Relaxed structures: K2H4FeS2O10

In K2H4FeS2O10, every Fe atom was replaced by Co or Sn. Each began in the structure of K2H4FeS2O10, and the atoms and the lattice relaxed within its symmetry.

K2H4FeS2O10 (P-1), spin-polarized, relaxed in r2SCAN (VASP):
{"group": "P-1", "cell": {"a": 5.377, "b": 6.427, "c": 7.255, "alpha": 110.66, "beta": 95.76, "gamma": 105.8}, "sites": [["Fe", "1a", 0, 0, 0], ["H", "2i", 0.1376, 0.9672, 0.6749], ["H", "2i", 0.1617, 0.1641, 0.3996], ["K", "2i", 0.2831, 0.6793, 0.2613], ["O", "2i", 0.0342, 0.0162, 0.3005], ["O", "2i", 0.1581, 0.727, 0.9002], ["O", "2i", 0.2705, 0.4475, 0.6307], ["O", "2i", 0.3873, 0.2601, 0.0848], ["O", "2i", 0.4015, 0.8577, 0.6746], ["S", "2i", 0.3624, 0.6925, 0.7764]]}

K2H4FeS2O10 (P-1), spin-polarized, relaxed in PBEsol (VASP):
{"group": "P-1", "cell": {"a": 5.394, "b": 6.402, "c": 7.349, "alpha": 111.95, "beta": 96.43, "gamma": 104.83}, "sites": [["Fe", "1a", 0, 0, 0], ["H", "2i", 0.1441, 0.958, 0.6846], ["H", "2i", 0.1574, 0.1756, 0.4005], ["K", "2i", 0.2757, 0.685, 0.2616], ["O", "2i", 0.0318, 0.0231, 0.2954], ["O", "2i", 0.1643, 0.723, 0.901], ["O", "2i", 0.2784, 0.4383, 0.6284], ["O", "2i", 0.3777, 0.2595, 0.0866], ["O", "2i", 0.3955, 0.8534, 0.6749], ["S", "2i", 0.3665, 0.6887, 0.7761]]}

K2H4SnS2O10 (P-1), unstable to distortion according to a learned potential, relaxed in PBEsol (VASP):
{"group": "P-1", "cell": {"a": 5.792, "b": 6.242, "c": 7.62, "alpha": 106.94, "beta": 98.47, "gamma": 104.53}, "sites": [["H", "2i", 0.1128, 0.9594, 0.6609], ["H", "2i", 0.1609, 0.1878, 0.4279], ["K", "2i", 0.2935, 0.687, 0.2912], ["O", "2i", 0.0569, 0.0308, 0.3351], ["O", "2i", 0.1624, 0.6667, 0.8762], ["O", "2i", 0.2833, 0.4556, 0.6003], ["O", "2i", 0.3744, 0.8808, 0.6931], ["O", "2i", 0.4069, 0.2924, 0.1147], ["S", "2i", 0.3531, 0.6776, 0.7623], ["Sn", "1a", 0, 0, 0]]}
